Relaxed structures: Zr3TaC4

In Zr3TaC4, every Ta atom was replaced by V, Nb or Hf. Each began in the structure of Zr3TaC4, and the atoms and the lattice relaxed within its symmetry.

Zr3TaC4 (Pm-3m), relaxed in PW91 (GPAW):
{"group": "Pm-3m", "cell": {"a": 4.636}, "sites": [["C", "1a", 0, 0, 0], ["C", "3c", 0, 0.5, 0.5], ["Ta", "1b", 0.5, 0.5, 0.5], ["Zr", "3d", 0, 0, 0.5]]}

Zr3VC4 (Pm-3m), relaxed in PW91 (GPAW):
{"group": "Pm-3m", "cell": {"a": 4.591}, "sites": [["C", "1a", 0, 0, 0], ["C", "3c", 0, 0.5, 0.5], ["V", "1b", 0.5, 0.5, 0.5], ["Zr", "3d", 0, 0, 0.5]]}

Zr3NbC4 (Pm-3m), relaxed in PW91 (GPAW):
{"group": "Pm-3m", "cell": {"a": 4.64}, "sites": [["C", "1a", 0, 0, 0], ["C", "3c", 0, 0.5, 0.5], ["Nb", "1b", 0.5, 0.5, 0.5], ["Zr", "3d", 0, 0, 0.5]]}

HfZr3C4 (Pm-3m), relaxed in PW91 (GPAW):
{"group": "Pm-3m", "cell": {"a": 4.689}, "sites": [["C", "1a", 0, 0, 0], ["C", "3c", 0, 0.5, 0.5], ["Hf", "1b", 0.5, 0.5, 0.5], ["Zr", "3d", 0, 0, 0.5]]}

Zr3VC4 (Pm-3m), held on the lattice of Zr3TaC4, spin-polarized, relaxed in PBEsol (VASP):
{"group": "Pm-3m", "cell": {"a": 4.606}, "sites": [["C", "1a", 0, 0, 0], ["C", "3c", 0, 0.5, 0.5], ["V", "1b", 0.5, 0.5, 0.5], ["Zr", "3d", 0, 0, 0.5]]}

Zr3VC4 (Pm-3m), held on the lattice of Zr3TaC4, spin-polarized, relaxed in PW91 (GPAW):
{"group": "Pm-3m", "cell": {"a": 4.636}, "sites": [["C", "1a", 0, 0, 0], ["C", "3c", 0, 0.5, 0.5], ["V", "1b", 0.5, 0.5, 0.5], ["Zr", "3d", 0, 0, 0.5]]}
